Monoclinic Fe2Co5Ni5 from first principles

The starting structure is a calculated one from the Alexandria database (agm005651929).

We optimised the atoms and lattice with plane-wave PBEsol, keeping the symmetry. We then ran the hybrid HSE06 and r2SCAN on the result. For comparison we relaxed it with the machine-learned potential PET-OMat-S.

Computing times, on virtual CPUs of a shared Intel Xeon server
Method | k-points | One run
PBEsol | 9×9×4 | 4.1 min on 2 CPUs
r2SCAN | 9×9×4 | 4 min on 2 CPUs
HSE06 | 9×9×4 | 4.8 min on 16 CPUs
PET-OMat-S | n/a | 2.5 s on 1 CPU
PBEsol+DMFT (w2dynamics) | 10×10×10 | not given
One run is the wall time to compute the 12-atom cell from scratch, at fixed geometry with those k-points, plus any analysis of its bands, orbitals and charges, which differs between methods. DMFT's k-points and times are for primitive cells, which can have fewer atoms, and one run covers its bands and all the iterations of its loop.

HSE06 tends to make a metal's bands too wide and its moments too large, so a GGA is often nearer to measurement. The density of states is a broadened average over interpolated bands, and can be 20% or more from the value at the Fermi level itself. The spins were started parallel, and another order may lie lower.

Monoclinic, C2/m (No. 12), with a = 10.386 Å, b = 3.508 Å, c = 7.741 Å, β = 116.4°
Fe 4i (0.0843, 0, 0.750)
Co 2a (0, 0, 0), 4i (0.1697, 0, 0.502), 4i (0.2487, 0, 0.253)
Ni 2d (0, 1/2, 1/2), 4i (0.6657, 0, 0.000), 4i (0.5834, 0, 0.250)

Property | Method and value
Formation energy (eV/atom) | PBEsol gives −0.016, PET-OMat-S gives −0.023
Spin moment per atom (μB) | PBEsol gives 1.37, HSE06 gives 1.65, r2SCAN gives 1.52
Volume per atom (Å³) | PBEsol gives 10.53, PET-OMat-S gives 10.95
Bulk modulus (GPa) | PBEsol gives 229, PET-OMat-S gives 181
Density of states within 0.4 eV of E_F (states/eV per atom) | PBEsol gives 1.06, HSE06 gives 0.28, r2SCAN gives 0.81
Shear modulus (GPa) | PBEsol gives 107, PET-OMat-S gives 86
Debye temperature from elasticity (K) | PBEsol gives 518, PET-OMat-S gives 468
Highest phonon at Γ (cm⁻¹) | PBEsol gives 283, PET-OMat-S gives 266

It has no band gap in PBEsol, and the states at the Fermi level are mainly Co d and Ni d. It has none in HSE06 either. Dynamical mean-field theory (PBEsol+DMFT in w2dynamics; U = 7.3 eV and J = 0.88 eV on Co d; U = 6.6 eV and J = 0.82 eV on Fe d; U = 8.5 eV and J = 0.93 eV on Ni d) describes the paramagnet at 600 K. Such results depend on U and J. The paramagnet is a metal whose carriers scatter off the localised d electrons of Fe, so no mass enhancement is given. It has unscreened d moments of up to 2.2 μB.

At 0 K, PBEsol finds no imaginary vibration at the zone centre.